Computed properties of HfNbP2 (P-3m1)

HfNbP2 was derived from TaNbP2 (P-6m2; itself made from NbN by substitution) by replacing Ta by Hf, then rearranging the Nb and Hf atoms into a pattern of space group P-3m1.

We optimised the atoms and lattice with plane-wave PBEsol in VASP, keeping the symmetry. For comparison we relaxed it with the machine-learned potential PET-MAD-S 1.6.

Computing times, on virtual CPUs of a shared server
Method | k-points | One run
PBEsol (VASP) | 10×10×1 | not given
r2SCAN (GPAW) | 10×10×1 | 3.9 min on 8 CPUs
PET-MAD-S 1.6 | n/a | under 1 s on 1 CPU
One run is the wall time to compute the 16-atom cell from scratch, at fixed geometry with those k-points, plus any analysis of its bands, orbitals and charges, which differs between methods.

A machine-learned potential finds that this structure, once disturbed, distorts and gains at least 16 meV per atom. The density of states is a broadened average over interpolated bands, and can be 20% or more from the value at the Fermi level itself. The formation energy's elemental references include orthorhombic P.

{"space_group": "P-3m1 (No. 164)", "abc_angstrom": [3.587, 3.587, 23.97], "angles": [90, 90, 120], "sites": [["P", "1a", 0, 0, 0], ["P", "1b", 0, 0, 0.5], ["P", "2c", 0, 0, 0.2488], ["P", "2d", 0.3333, 0.6667, 0.3709], ["P", "2d", 0.6667, 0.3333, 0.121], ["Nb", "2d", 0.3333, 0.6667, 0.0539], ["Hf", "2d", 0.6667, 0.3333, 0.4388], ["Hf", "2d", 0.3333, 0.6667, 0.1891], ["Nb", "2d", 0.6667, 0.3333, 0.3036]]}

At 0 K, PET-MAD-S 1.6 finds it unstable, with imaginary vibration in a supercell of 64 atoms (down to 134i cm⁻¹). In PBEsol another ordering, of space group P-6m2, lies 12 meV/atom lower.

Method | Formation energy (eV/atom) | Volume per atom (Å³) | Bulk modulus (GPa) | Density of states within 0.4 eV of E_F (states/eV per atom)
PBEsol | −1.105 | 16.69 | n/a | 0.46
PET-MAD-S 1.6 | −1.155 | 17.11 | 155 | n/a

It has no band gap in PBEsol, and the states at the Fermi level are mainly Nb d and Hf d.